Relaxed structures: AlInO3

Hydrostatic pressure was applied to AlInO3. The atoms and the lattice relaxed at each pressure.

AlInO3 (R3c), at 5 GPa, relaxed in PBE (VASP):
{"group": "R3c", "cell": {"a": 5.162, "c": 13.313}, "sites": [["Al", "6a", 0, 0, 0.1493], ["In", "6a", 0, 0, 0.3715], ["O", "18b", 0.0099, 0.4018, 0.4097]]}

AlInO3 (R3c), at 10 GPa, relaxed in PBE (VASP):
{"group": "R3c", "cell": {"a": 5.131, "c": 13.126}, "sites": [["Al", "6a", 0, 0, 0.3506], ["In", "6a", 0, 0, 0.1263], ["O", "18b", 0.0698, 0.3428, 0.9243]]}

AlInO3 (R3c), at 15 GPa, relaxed in PBE (VASP):
{"group": "R3c", "cell": {"a": 5.103, "c": 12.95}, "sites": [["Al", "6a", 0, 0, 0.1494], ["In", "6a", 0, 0, 0.3759], ["O", "18b", 0.0089, 0.4043, 0.4082]]}
